Relaxed structures: In3Ga3PSb5

The amount of B in In3Ga3PSb5 was varied, by putting it in place of one Ga atom (site 1 of 3) in cells of 36 and 24 atoms. In each cell the atoms and the lattice relaxed.

In3Ga3PSb5 (Cm), relaxed in HSE06:
{"group": "Cm", "cell": {"a": 14.577, "b": 4.407, "c": 12.475, "beta": 115.15}, "sites": [["Ga", "2a", 0.0028, 0, 0.4952], ["Ga", "2a", 0.1684, 0.5, 0.3284], ["Ga", "2a", 0.486, 0.5, 0.007], ["In", "2a", 0.1737, 0.5, 0.8496], ["In", "2a", 0.3338, 0, 0.1549], ["In", "2a", 0.3362, 0, 0.6655], ["P", "2a", 0.3378, 0.5, 0.0432], ["Sb", "2a", 0.0074, 0.5, 0.3763], ["Sb", "2a", 0.1595, 0, 0.2036], ["Sb", "2a", 0.1611, 0, 0.7056], ["Sb", "2a", 0.3358, 0.5, 0.5282], ["Sb", "2a", 0.4977, 0, 0.8925]]}

In3Ga3PSb5 (Cm), relaxed in r2SCANh:
{"group": "Cm", "cell": {"a": 14.538, "b": 4.393, "c": 12.449, "beta": 115.16}, "sites": [["Ga", "2a", 0.0029, 0, 0.4951], ["Ga", "2a", 0.1684, 0.5, 0.3284], ["Ga", "2a", 0.486, 0.5, 0.0072], ["In", "2a", 0.1736, 0.5, 0.8496], ["In", "2a", 0.3339, 0, 0.1551], ["In", "2a", 0.3362, 0, 0.6654], ["P", "2a", 0.338, 0.5, 0.0432], ["Sb", "2a", 0.0077, 0.5, 0.3765], ["Sb", "2a", 0.1593, 0, 0.2037], ["Sb", "2a", 0.1608, 0, 0.7053], ["Sb", "2a", 0.3358, 0.5, 0.5277], ["Sb", "2a", 0.4975, 0, 0.8928]]}

B substituting for Ga (site 1 of 3) in In3Ga3PSb5 (Cm), 11.1% B, relaxed in HSE06:
36
Lattice="-7.2055 -6.5522 0.0004 7.2055 -6.5522 -0.0004 -5.2409 0 11.2231" pbc="T T T"
Ga -0.223 -8.788 0.072
B 6.953 -6.552 0.102
Ga -0.223 -4.316 0.072
P 4.975 -6.552 0.441
P -2.561 -8.73 0.481
P -2.561 -4.374 0.481
In -3.115 -10.957 1.701
In -3.28 -6.552 1.711
In -3.115 -2.147 1.701
Sb -6.128 -6.552 2.066
Sb 1.286 -8.717 2.255
Sb 1.286 -4.387 2.255
Ga -6.5 -8.725 3.618
Ga -6.5 -4.38 3.618
Ga 0.689 -6.552 3.666
Sb -1.862 -10.912 4.227
Sb -1.908 -6.552 4.202
Sb -1.862 -2.192 4.227
Ga -2.57 -8.732 5.563
Ga -9.762 -6.552 5.568
Ga -2.57 -4.372 5.563
Sb -5.16 -8.75 5.913
Sb 2.037 -6.552 5.932
Sb -5.16 -4.355 5.913
In -5.88 -10.935 7.528
In -5.793 -6.552 7.481
In -5.88 -2.17 7.528
Sb -1.437 -8.774 7.95
Sb -8.554 -6.552 7.921
Sb -1.437 -4.331 7.95
In -9.234 -8.683 9.576
In -1.827 -6.552 9.577
In -9.234 -4.422 9.576
Sb -4.635 -6.552 10.033
Sb -4.811 -11.161 10.151
Sb -4.811 -1.943 10.151

B substituting for Ga (site 1 of 3) in In3Ga3PSb5 (Cm), 11.1% B, relaxed in PBEsol:
36
Lattice="-7.19 -6.5158 0.0002 7.19 -6.5158 -0.0002 -5.2294 0 11.2054" pbc="T T T"
Ga -0.228 -8.738 0.07
B 6.936 -6.516 0.109
Ga -0.228 -4.294 0.07
P 4.975 -6.516 0.444
P -2.552 -8.681 0.482
P -2.552 -4.35 0.482
In -3.109 -10.899 1.694
In -3.275 -6.516 1.708
In -3.109 -2.132 1.694
Sb -6.115 -6.516 2.055
Sb 1.282 -8.668 2.24
Sb 1.282 -4.364 2.24
Ga -6.486 -8.677 3.607
Ga -6.486 -4.355 3.607
Ga 0.685 -6.516 3.657
Sb -1.856 -10.85 4.217
Sb -1.902 -6.516 4.193
Sb -1.856 -2.181 4.217
Ga -2.563 -8.684 5.557
Ga -9.739 -6.516 5.559
Ga -2.563 -4.348 5.557
Sb -5.147 -8.703 5.891
Sb 2.034 -6.516 5.912
Sb -5.147 -4.328 5.891
In -5.871 -10.873 7.524
In -5.775 -6.516 7.476
In -5.871 -2.158 7.524
Sb -1.439 -8.728 7.937
Sb -8.532 -6.516 7.904
Sb -1.439 -4.304 7.937
In -9.218 -8.631 9.575
In -1.817 -6.516 9.58
In -9.218 -4.4 9.575
Sb -4.618 -6.516 10.021
Sb -4.803 -11.102 10.139
Sb -4.803 -1.93 10.139

B substituting for Ga (site 1 of 3) in In3Ga3PSb5 (Cm), 11.1% B, relaxed in r2SCAN:
36
Lattice="-7.2086 -6.5564 0.0004 7.2086 -6.5564 -0.0004 -5.2433 0 11.2308" pbc="T T T"
Ga -0.227 -8.792 0.074
B 6.95 -6.556 0.106
Ga -0.227 -4.321 0.074
P 4.975 -6.556 0.443
P -2.557 -8.736 0.482
P -2.557 -4.377 0.482
In -3.12 -10.964 1.703
In -3.278 -6.556 1.714
In -3.12 -2.149 1.703
Sb -6.128 -6.556 2.078
Sb 1.279 -8.723 2.258
Sb 1.279 -4.39 2.258
Ga -6.503 -8.731 3.621
Ga -6.503 -4.382 3.621
Ga 0.691 -6.556 3.668
Sb -1.86 -10.919 4.232
Sb -1.903 -6.556 4.209
Sb -1.86 -2.194 4.232
Ga -2.569 -8.738 5.565
Ga -9.763 -6.556 5.57
Ga -2.569 -4.375 5.565
Sb -5.157 -8.755 5.909
Sb 2.042 -6.556 5.93
Sb -5.157 -4.358 5.909
In -5.881 -10.94 7.529
In -5.794 -6.556 7.484
In -5.881 -2.173 7.529
Sb -8.56 -6.556 7.923
Sb -1.44 -8.778 7.951
Sb -1.44 -4.335 7.951
In -9.237 -8.69 9.583
In -1.833 -6.556 9.586
In -9.237 -4.423 9.583
Sb -4.644 -6.556 10.044
Sb -4.814 -11.16 10.158
Sb -4.814 -1.953 10.158

B substituting for Ga (site 1 of 3) in In3Ga3PSb5 (Cm), 11.1% B, relaxed in r2SCAN+SOC:
36
Lattice="-7.207 -6.5562 0.0004 7.207 -6.5562 -0.0004 -5.242 0 11.2296" pbc="T T T"
Ga -0.226 -8.791 0.074
B 6.95 -6.556 0.106
Ga -0.226 -4.321 0.074
P 4.975 -6.556 0.443
P -2.557 -8.736 0.482
P -2.557 -4.376 0.482
In -3.119 -10.964 1.702
In -3.277 -6.556 1.713
In -3.119 -2.149 1.702
Sb -6.126 -6.556 2.077
Sb 1.28 -8.723 2.258
Sb 1.28 -4.389 2.258
Ga -6.502 -8.731 3.62
Ga -6.502 -4.382 3.62
Ga 0.691 -6.556 3.668
Sb -1.861 -10.919 4.231
Sb -1.904 -6.556 4.208
Sb -1.861 -2.194 4.231
Ga -2.568 -8.738 5.564
Ga -9.761 -6.556 5.569
Ga -2.568 -4.375 5.564
Sb -5.157 -8.754 5.909
Sb 2.041 -6.556 5.93
Sb -5.157 -4.358 5.909
In -5.88 -10.939 7.529
In -5.794 -6.556 7.483
In -5.88 -2.173 7.529
Sb -8.559 -6.556 7.922
Sb -1.44 -8.777 7.951
Sb -1.44 -4.335 7.951
In -9.234 -8.69 9.582
In -1.832 -6.556 9.586
In -9.234 -4.423 9.582
Sb -4.642 -6.556 10.043
Sb -4.812 -11.159 10.156
Sb -4.812 -1.954 10.156

B substituting for Ga (site 1 of 3) in In3Ga3PSb5 (Cm), 11.1% B, relaxed in r2SCANh:
36
Lattice="-7.1968 -6.5315 0.0048 7.1968 -6.5315 -0.0048 -5.2415 0 11.2072" pbc="T T T"
Ga -0.226 -8.758 0.074
B 6.939 -6.532 0.102
Ga -0.226 -4.305 0.074
P 4.962 -6.532 0.438
P -2.555 -8.703 0.481
P -2.555 -4.36 0.481
In -3.118 -10.922 1.702
In -3.274 -6.532 1.712
In -3.118 -2.142 1.702
Sb -6.117 -6.532 2.077
Sb 1.277 -8.69 2.253
Sb 1.277 -4.373 2.253
Ga -6.494 -8.697 3.62
Ga -6.494 -4.366 3.62
Ga 0.687 -6.532 3.662
Sb -1.86 -10.878 4.221
Sb -1.902 -6.532 4.198
Sb -1.86 -2.185 4.221
Ga -2.57 -8.705 5.551
Ga -9.754 -6.532 5.56
Ga -2.57 -4.358 5.551
Sb -5.152 -8.721 5.902
Sb 2.035 -6.532 5.918
Sb -5.152 -4.342 5.902
In -5.875 -10.898 7.517
In -5.793 -6.532 7.473
In -5.875 -2.165 7.517
Sb -1.438 -8.745 7.93
Sb -8.551 -6.532 7.907
Sb -1.438 -4.318 7.93
In -9.228 -8.657 9.563
In -1.836 -6.532 9.56
In -9.228 -4.406 9.563
Sb -4.639 -6.532 10.023
Sb -4.809 -11.117 10.136
Sb -4.809 -1.946 10.136

B substituting for Ga (site 1 of 3) in In3Ga3PSb5 (Cm), 16.7% B, relaxed in HSE06:
24
Lattice="-7.1678 2.1725 0.0026 0.0039 8.7031 0.0022 -1.9529 -2.1795 -11.1783" pbc="T T T"
B -2.188 2.163 -11.08
Ga -2.168 6.53 -11.103
P -4.166 2.168 -10.744
P -4.493 6.522 -10.692
In -5.048 0.042 -9.481
In -5.127 4.298 -9.516
Sb -7.999 4.321 -9.148
Sb -7.833 8.734 -8.92
Ga -8.423 6.491 -7.631
Ga -8.431 2.213 -7.526
Sb -3.827 4.341 -7.008
Sb -3.826 0.001 -6.946
Ga -4.523 6.502 -5.651
Ga -4.503 2.192 -5.615
Sb -7.117 6.471 -5.339
Sb -7.087 2.209 -5.225
In -7.749 8.646 -3.723
In -0.632 2.216 -3.626
Sb -3.326 6.528 -3.307
Sb -3.406 2.176 -3.213
In -3.845 4.404 -1.599
In -3.968 8.652 -1.634
Sb -6.734 8.475 -1.073
Sb -6.662 4.571 -1.045

B substituting for Ga (site 1 of 3) in In3Ga3PSb5 (Cm), 16.7% B, relaxed in PBEsol:
24
Lattice="-7.151 2.1613 0.002 0.0049 8.6614 0.0024 -1.9497 -2.1695 -11.1428" pbc="T T T"
Ga -2.167 6.499 -11.073
B -2.191 2.151 -11.043
P -4.148 2.156 -10.707
P -4.479 6.489 -10.652
In -5.037 0.045 -9.454
In -5.119 4.271 -9.488
Sb -7.982 4.297 -9.13
Sb -7.813 8.697 -8.902
Ga -8.403 6.46 -7.623
Ga -8.412 2.205 -7.502
Sb -3.811 4.321 -6.989
Sb -3.817 -0.001 -6.923
Ga -4.489 2.184 -5.597
Ga -4.516 6.468 -5.631
Sb -7.103 6.43 -5.338
Sb -7.067 2.203 -5.215
In -7.723 8.6 -3.713
In -0.639 2.206 -3.603
Sb -3.314 6.499 -3.301
Sb -3.407 2.167 -3.198
In -3.835 4.389 -1.577
In -3.961 8.607 -1.614
Sb -6.721 8.431 -1.065
Sb -6.643 4.551 -1.035

B substituting for Ga (site 1 of 3) in In3Ga3PSb5 (Cm), 16.7% B, relaxed in r2SCAN:
24
Lattice="-7.1737 2.1751 0.0027 0.0033 8.7116 0.0013 -1.9538 -2.1803 -11.185" pbc="T T T"
B -2.197 2.166 -11.082
Ga -2.173 6.538 -11.109
P -4.171 2.17 -10.749
P -4.493 6.53 -10.698
In -5.056 0.043 -9.485
In -5.131 4.303 -9.519
Sb -8.005 4.327 -9.142
Sb -7.846 8.743 -8.925
Ga -8.43 6.5 -7.635
Ga -8.438 2.215 -7.53
Sb -3.825 4.347 -7.008
Sb -3.826 0.001 -6.947
Ga -4.524 6.51 -5.656
Ga -4.504 2.195 -5.622
Sb -7.117 6.48 -5.349
Sb -7.088 2.212 -5.237
In -7.753 8.658 -3.729
In -7.805 4.393 -3.631
Sb -3.33 6.535 -3.313
Sb -3.41 2.179 -3.221
In -3.851 4.408 -1.6
In -3.97 8.662 -1.636
Sb -6.74 8.493 -1.073
Sb -6.67 4.568 -1.047

B substituting for Ga (site 1 of 3) in In3Ga3PSb5 (Cm), 16.7% B, relaxed in r2SCAN+SOC:
24
Lattice="-7.1723 2.1747 0.0029 0.0036 8.7107 0.0015 -1.9533 -2.1805 -11.1845" pbc="T T T"
B -2.195 2.166 -11.082
Ga -2.172 6.537 -11.109
P -4.169 2.17 -10.748
P -4.491 6.529 -10.696
In -5.054 0.043 -9.486
In -5.13 4.303 -9.519
Sb -8.003 4.327 -9.142
Sb -7.844 8.741 -8.925
Ga -8.428 6.499 -7.633
Ga -8.436 2.214 -7.53
Sb -3.825 4.346 -7.008
Sb -3.826 0.001 -6.948
Ga -4.524 6.509 -5.656
Ga -4.503 2.194 -5.621
Sb -7.116 6.479 -5.347
Sb -7.087 2.211 -5.237
In -7.752 8.657 -3.727
In -7.803 4.391 -3.63
Sb -3.33 6.534 -3.312
Sb -3.409 2.179 -3.22
In -3.849 4.407 -1.599
In -3.969 8.662 -1.635
Sb -6.738 8.492 -1.074
Sb -6.667 4.567 -1.046

B substituting for Ga (site 1 of 3) in In3Ga3PSb5 (Cm), 16.7% B, relaxed in r2SCANh:
24
Lattice="-7.1558 2.1643 0.0047 0.0052 8.6745 0.0033 -1.9473 -2.1741 -11.1662" pbc="T T T"
B -2.185 2.154 -11.062
Ga -2.161 6.507 -11.088
P -4.164 2.158 -10.73
P -4.48 6.499 -10.68
In -5.043 0.038 -9.467
In -5.116 4.282 -9.499
Sb -7.982 4.306 -9.122
Sb -7.824 8.702 -8.904
Ga -8.405 6.468 -7.613
Ga -8.415 2.202 -7.512
Sb -3.815 4.327 -6.997
Sb -3.816 0 -6.938
Ga -4.493 2.184 -5.611
Ga -4.511 6.481 -5.644
Sb -7.097 6.449 -5.332
Sb -7.071 2.2 -5.224
In -7.732 8.618 -3.718
In -7.784 4.371 -3.62
Sb -3.319 6.505 -3.307
Sb -3.399 2.169 -3.217
In -3.84 4.387 -1.598
In -3.956 8.623 -1.633
Sb -6.719 8.455 -1.073
Sb -6.651 4.547 -1.046
